Crystal record: La2ZrTiSiGe (P2221)

La2ZrTiSiGe was derived from LaZrSi (P4/nmm) by replacing 50% of the Zr by Ti in an ordered pattern, then making a 1 + 1 superlattice of Si and Ge (110) planes.

Method
VASP relaxed the cell in r2SCAN, with PBE PAW potentials (Si, Ti_sv, Ge_d, Zr_sv, La), a 500 eV cutoff, Gaussian smearing of 0.1 eV. That geometry also served for BEEF-vdW (VASP). A copy was also relaxed with PBEsol (VASP) and the machine-learned potential MACE-MPA-0.

Computing times, on virtual CPUs of a shared Intel Xeon server
Method | k-points | One run
r2SCAN (VASP) | 5×5×4 | not given
PBEsol (VASP) | 5×5×4 | not given
BEEF-vdW (VASP) | 5×5×4 | not given
rSCAN (VASP) | 5×5×4 | not given
MACE-MPA-0 | n/a | under 1 s on 1 CPU
PBEsol+DMFT (w2dynamics) | 6×6×4 | 12 min on 8 CPUs
One run is the wall time to compute the 12-atom cell from scratch, at fixed geometry with those k-points, plus any analysis of its bands, orbitals and charges, which differs between methods. DMFT's k-points and times are for primitive cells, which can have fewer atoms, and one run covers its bands and all the iterations of its loop.

BEEF-vdW is a GGA with nonlocal correlation for dispersion forces, fitted with surface chemistry in mind. The density of states is a broadened average over interpolated bands, and can be 20% or more from the value at the Fermi level itself. The k-mesh alone can make changes of about 3% in the density of states, so its trend here is hardly resolved.

Structure
The crystal is orthorhombic (P2221). Its primitive cell in extended XYZ format, in Å:
12
Lattice="0 6.0172 0 0 0 6.0174 8.0263 0 0" pbc="T T T"
Ge 1.822 1.504 1.504
Ge 6.204 4.513 1.504
Si 1.777 4.513 4.513
Si 6.249 1.504 4.513
Ti 0 0 5.998
Ti 0 3.009 3.028
Zr 0 3.009 6.011
Zr 0 0 3.015
La 5.21 1.504 1.504
La 5.198 4.513 4.513
La 2.816 4.513 1.504
La 2.828 1.504 4.513

Properties
Method | Formation energy (eV/atom) | Volume per atom (Å³) | Bulk modulus (GPa) | Density of states within 0.4 eV of E_F (states/eV per atom)
r2SCAN | −0.667 | 24.22 | n/a | 1.13
PBEsol | −0.630 | 23.14 | n/a | 1.21
MACE-MPA-0 | −0.624 | 23.69 | 56 | n/a
BEEF-vdW | n/a | n/a | n/a | 1.27

It has no band gap in r2SCAN, and the states at the Fermi level are mainly Ti d, La d and Zr d. Dynamical mean-field theory (PBEsol+DMFT in w2dynamics; U = 3.7 eV and J = 0.57 eV on Ti d; no 4f states) describes the paramagnet at 600 K. Such results depend on U and J. The paramagnet is a Fermi liquid. It has a mass enhancement of 1.1 and no large unscreened d moment.

Stability
At 0 K, MACE-MPA-0 finds no imaginary vibration in a supercell of 48 atoms.